Relaxed structures: Ni2B

Films of Ni2B with (101) faces were cut to different thicknesses. Each has the bulk's composition, and bare surfaces. The in-plane lattice was held at the bulk's, and all atoms relaxed.

The (101) surface of Ni2B (I4/mcm), 4.9 Å film, relaxed in PBE (VASP):
9
Lattice="4.1133 -0.0001 0 -1.1053 3.9621 0 0 0 16.7581" pbc="T T F"
Ni 0.487 1.701 6.611
B -0.534 3.569 6.874
Ni 2.567 0.052 6.964
Ni 2.605 2.191 8.032
B 0.579 2.739 8.379
Ni 0.612 0.581 8.726
Ni 1.571 3.931 9.794
B 1.679 1.889 9.884
Ni -0.395 2.371 10.148

The (101) surface of Ni2B (I4/mcm), 6.5 Å film, relaxed in PBE (VASP):
12
Lattice="4.1133 -0.0001 0 -1.1053 3.9621 0 0 0 18.3769" pbc="T T F"
Ni 0.468 1.699 6.565
B -0.541 3.551 6.884
Ni 2.586 0.051 6.978
Ni 2.596 2.186 8.107
B 0.532 2.734 8.299
Ni 0.619 0.618 8.672
Ni 1.592 3.949 9.705
B 1.679 1.834 10.078
Ni -0.386 2.382 10.27
Ni 0.729 0.555 11.399
B 2.751 1.017 11.493
Ni 1.743 2.868 11.812

The (101) surface of Ni2B (I4/mcm), 8.1 Å film, relaxed in PBE (VASP):
15
Lattice="4.1133 -0.0001 0 -1.1053 3.9621 0 0 0 19.9957" pbc="T T F"
Ni 0.48 1.703 6.581
B -0.519 3.55 6.882
Ni 2.593 0.049 6.982
Ni 2.604 2.185 8.079
B 0.559 2.726 8.334
Ni 0.616 0.598 8.675
Ni 2.693 0.005 9.76
B 1.667 1.876 9.998
Ni -0.411 2.362 10.235
Ni 0.718 0.52 11.321
B 2.783 1.038 11.661
Ni 1.712 2.862 11.917
Ni -0.342 2.277 13.013
B 3.866 0.22 13.114
Ni 1.818 0.686 13.415
